Tetragonal P2O2Te from first principles

P2O2Te was built from P2O2S (I4/mmm; itself made from Bi2O2Se by substitution) by replacing S by Te.

We optimised the atoms and lattice with plane-wave PBEsol in VASP, keeping the symmetry. For comparison we relaxed it with the machine-learned potential MACE-MPA-0.

Computing times, on virtual CPUs of a shared server
Method | k-points | One run
PBEsol (VASP) | 12×12×12 | 2.2 min on 1 CPU
r2SCAN (VASP) | 12×12×12 | 6.2 min on 2 CPUs
MACE-MPA-0 | n/a | under 1 s on 1 CPU
One run is the wall time to compute the 5-atom cell from scratch, at fixed geometry with those k-points, plus any analysis of its bands, orbitals and charges, which differs between methods.

A machine-learned potential finds that this structure, once disturbed, distorts and gains at least 635 meV per atom. The density of states is a broadened average over interpolated bands, and can be 20% or more from the value at the Fermi level itself. The formation energy's elemental references include orthorhombic P.

data_P2O2Te
_symmetry_space_group_name_H-M 'I4/mmm'
_symmetry_Int_Tables_number 139
_cell_length_a 3.481
_cell_length_b 3.481
_cell_length_c 11.381
_cell_angle_alpha 90
_cell_angle_beta 90
_cell_angle_gamma 90
loop_
_atom_site_label
_atom_site_fract_x
_atom_site_fract_y
_atom_site_fract_z
O1 0 0.5 0.25
P1 0 0 0.3404
Te1 0 0 0

Property | Method and value
Formation energy (eV/atom) | PBEsol gives −0.310, MACE-MPA-0 gives −0.222
Volume per atom (Å³) | PBEsol gives 13.79, MACE-MPA-0 gives 14.65
Density of states at E_F (states/eV per atom) | PBEsol gives 0.23

It has no band gap in PBEsol, and the states at the Fermi level are mainly P p and Te p.

At 0 K, MACE-MPA-0 finds it unstable, with imaginary vibration at the zone centre (down to 385i cm⁻¹).